B8AsP3Sb4 (I-4m2)

This crystal was derived from Al2AsSb (P-4m2; itself made from AlSb by substitution) by replacing Al by B, then replacing 75% of the As by P in an ordered pattern.

How was it computed?
PBEsol: plane-wave DFT (Quantum ESPRESSO), gave the structure
HSE06@PBE: hybrid DFT (GPAW), at the PBEsol geometry
MACE-MPA-0: machine-learned potential, relaxed for itself

Computing times, on virtual CPUs of a shared server
Method | k-points | One run
PBEsol (Quantum ESPRESSO) | 5×5×5 | not given
GLLB-SC (GPAW) | 5×5×5 | 9.5 min on 2 CPUs
HSE06@PBE (GPAW) | 3×3×3 | 3.5 min on 4 CPUs
MACE-MPA-0 | n/a | under 1 s on 1 CPU
One run is the wall time to compute the 16-atom cell from scratch, at fixed geometry with those k-points, plus any analysis of its bands, orbitals and charges, which differs between methods.

The formation energy's elemental references include orthorhombic P. In PBEsol, the conduction edge lies off the points of symmetry and was only roughly located, which at times puts the electron mass 10% or more off.

Where are the atoms?
data_B8AsP3Sb4
_symmetry_space_group_name_H-M 'I-4m2'
_symmetry_Int_Tables_number 119
_cell_length_a 6.913
_cell_length_b 6.913
_cell_length_c 9.878
_cell_angle_alpha 90
_cell_angle_beta 90
_cell_angle_gamma 90
loop_
_atom_site_label
_atom_site_fract_x
_atom_site_fract_y
_atom_site_fract_z
B1 0 0.2583 0.1111
B2 0.2497 0 0.3922
P1 0 0.5 0.0006
P2 0 0 0.5
As1 0 0 0
Sb1 0.2498 0.2502 0.25

What is known of its stability?
At 0 K, MACE-MPA-0 finds no imaginary vibration in a supercell of 64 atoms. In PBEsol it is unstable against its elements.

What does the calculation predict?
Band gap (eV): PBEsol gives 0.58, HSE06@PBE gives 1.26
Formation energy (eV/atom): PBEsol gives 0.129, MACE-MPA-0 gives 0.147
Volume per atom (Å³): PBEsol gives 14.75, MACE-MPA-0 gives 15.20
Bulk modulus (GPa): MACE-MPA-0 gives 132
Harmonic-mean electron mass (m_e): PBEsol gives 0.309
Harmonic-mean hole mass (m_e): PBEsol gives 0.25

In PBEsol the gap is indirect; the valence edge is mainly B p and Sb p; the conduction edge is mainly B s and P p.